Relaxed structures: CuTe

The amount of P in a sheet of CuTe was varied, by putting it in place of one Te atom in cells of 32, 16 and 8 atoms. In each cell the atoms and the in-plane lattice relaxed.

A sheet of CuTe, relaxed in LDA (CP2K):
4
Lattice="3.2245 0 0 0 3.8868 0 0 0 16.893" pbc="T T F"
Te 0 0 6.529
Cu 0 1.943 8.222
Cu 1.612 0 8.671
Te 1.612 1.943 10.364

P substituting for Te in a sheet of CuTe, 6.25% P, relaxed in PBE (GPAW):
32
Lattice="-6.4107 8.0041 0 -6.4107 -8.0041 0 0 0 16.893" pbc="T T F"
Te -6.411 0 6.449
Te -6.411 -4.029 6.474
Te -3.205 -4.002 6.523
Te -9.906 0 6.524
Te -2.916 0 6.524
Te -6.411 4.029 6.474
Te -3.205 4.002 6.523
P 0 0 6.802
Cu -6.411 -6.025 8.078
Cu -6.411 -1.986 8.112
Cu -6.411 1.986 8.112
Cu -6.411 6.025 8.078
Cu -9.732 -1.997 8.179
Cu -3.09 -1.997 8.179
Cu -9.732 1.997 8.179
Cu -3.09 1.997 8.179
Cu -8.087 0 8.553
Cu -4.734 0 8.553
Cu -7.967 -3.978 8.743
Cu -4.855 -3.978 8.743
Cu -7.967 3.978 8.743
Cu -4.855 3.978 8.743
Cu -11.424 0 8.819
Cu -1.398 0 8.819
Te -8.027 -1.928 10.34
Te -4.794 -1.928 10.34
Te -8.027 1.928 10.34
Te -4.794 1.928 10.34
Te -8.004 -5.949 10.456
Te -4.818 -5.949 10.456
Te -8.004 5.949 10.456
Te -4.818 5.949 10.456

P substituting for Te in a sheet of CuTe, 6.25% P, relaxed in LDA (CP2K):
32
Lattice="-6.3397 7.7357 0 -6.3397 -7.7357 0 0 0 16.893" pbc="T T F"
Te -6.34 -3.885 6.483
Te -3.17 -3.868 6.535
Te -9.796 0 6.533
Te -6.34 0 6.457
Te -2.883 0 6.533
Te -6.34 3.885 6.483
Te -3.17 3.868 6.535
P 0 0 6.832
Cu -6.34 -5.812 8.124
Cu -6.34 5.812 8.124
Cu -9.637 -1.928 8.222
Cu -6.34 -1.913 8.158
Cu -3.043 -1.928 8.222
Cu -9.637 1.928 8.222
Cu -6.34 1.913 8.158
Cu -3.043 1.928 8.222
Cu -8.009 0 8.507
Cu -4.67 0 8.507
Cu -7.881 -3.836 8.696
Cu -4.798 -3.836 8.696
Cu -7.881 3.836 8.696
Cu -4.798 3.836 8.696
Cu -11.303 0 8.789
Cu -1.377 0 8.789
Te -7.942 -1.85 10.323
Te -4.737 -1.85 10.323
Te -7.942 1.85 10.323
Te -4.737 1.85 10.323
Te -7.909 -5.735 10.443
Te -4.771 -5.735 10.443
Te -7.909 5.735 10.443
Te -4.771 5.735 10.443

P substituting for Te in a sheet of CuTe, 12.5% P, relaxed in PBE (GPAW):
16
Lattice="6.2497 3.9979 0 -6.2497 3.9979 0 0 0 16.893" pbc="T T F"
Te 0 3.998 6.41
Te -3.312 3.998 6.519
Te 3.312 3.998 6.519
P 0 0 6.752
Cu 0 1.976 7.992
Cu 0 6.02 7.992
Cu -3.125 1.999 8.162
Cu 3.125 1.999 8.162
Cu -1.505 3.998 8.688
Cu 1.505 3.998 8.688
Cu -4.864 3.998 8.779
Cu 4.864 3.998 8.779
Te -1.58 2.037 10.426
Te 1.58 2.037 10.426
Te -1.58 5.959 10.426
Te 1.58 5.959 10.426

P substituting for Te in a sheet of CuTe, 12.5% P, relaxed in LDA (CP2K):
16
Lattice="6.1821 3.8653 0 -6.1821 3.8653 0 0 0 16.893" pbc="T T F"
Te 0 3.865 6.415
Te -3.274 3.865 6.531
Te 3.274 3.865 6.531
P 0 0 6.777
Cu 0 1.918 8.041
Cu 0 5.812 8.041
Cu -3.091 1.933 8.203
Cu 3.091 1.933 8.203
Cu -1.499 3.865 8.641
Cu 1.499 3.865 8.641
Cu -4.808 3.865 8.739
Cu 4.808 3.865 8.739
Te -1.555 1.974 10.41
Te 1.555 1.974 10.41
Te -1.555 5.757 10.41
Te 1.555 5.757 10.41

P substituting for Te in a sheet of CuTe, 25% P, relaxed in PBE (GPAW):
8
Lattice="-3.1062 3.9447 0 -3.1062 -3.9447 0 0 0 16.893" pbc="T T F"
Te -2.808 -0.014 6.421
P -0.146 -0.014 6.735
Cu -3.114 -1.991 8.015
Cu -3.114 1.963 8.015
Cu -4.736 -0.014 8.638
Cu -1.423 -0.014 8.784
Te -4.66 -1.947 10.427
Te -4.66 1.919 10.427

P substituting for Te in a sheet of CuTe, 25% P, relaxed in LDA (CP2K):
8
Lattice="-3.0475 3.8226 0 -3.0475 -3.8226 0 0 0 16.893" pbc="T T F"
Te -2.811 -0.014 6.429
P -0.113 -0.014 6.765
Cu -3.043 -1.933 8.056
Cu -3.043 1.906 8.056
Cu -4.614 -0.014 8.589
Cu -1.418 -0.014 8.735
Te -4.576 -1.885 10.415
Te -4.576 1.858 10.415
